Relaxed structures: Ni4AgCuSn2

The amount of Mn in Ni4AgCuSn2 was varied, by putting it in place of one Ni atom (next to 3 Ag, 1 Cu, 6 Ni and 4 Sn) in cells of 32 and 8 atoms. In each cell the atoms and the lattice relaxed.

Mn substituting for Ni (next to 3 Ag, 1 Cu, 6 Ni and 4 Sn) in Ni4AgCuSn2 (R-3m), 6.25% Mn, spin-polarized, relaxed in PBE (VASP):
{"group": "R3m", "cell": {"a": 8.624, "c": 21.338}, "sites": [["Ag", "3a", 0, 0, 0.498], ["Ag", "9b", 0.1741, 0.3483, 0.8333], ["Cu", "3a", 0, 0, 0.9935], ["Cu", "9b", 0.1674, 0.3349, 0.336], ["Mn", "3a", 0, 0, 0.8706], ["Ni", "3a", 0, 0, 0.1086], ["Ni", "3a", 0, 0, 0.3703], ["Ni", "3a", 0, 0, 0.6244], ["Ni", "9b", 0.0001, 0.5, 0.6282], ["Ni", "9b", 0.1674, 0.3347, 0.2165], ["Ni", "9b", 0.1725, 0.345, 0.7063], ["Ni", "9b", 0.1733, 0.3466, 0.4575], ["Sn", "3a", 0, 0, 0.2504], ["Sn", "3a", 0, 0, 0.7416], ["Sn", "9b", 0.0047, 0.5024, 0.2524], ["Sn", "9b", 0.1708, 0.3417, 0.084]]}

Mn substituting for Ni (next to 3 Ag, 1 Cu, 6 Ni and 4 Sn) in Ni4AgCuSn2 (R-3m), 25% Mn, spin-polarized, relaxed in PBE (VASP):
8
Lattice="-2.1822 0 3.7797 -4.3644 0 0 2.1822 -7.1339 -1.2599" pbc="T T T"
Sn 0 -5.481 0
Ni 0 -2.658 0
Cu 0 -0.046 0
Ni -2.182 -6.21 1.26
Ag -2.182 -3.523 1.26
Ni -2.182 -0.893 1.26
Mn -4.364 -4.492 2.52
Sn -4.364 -1.665 2.52
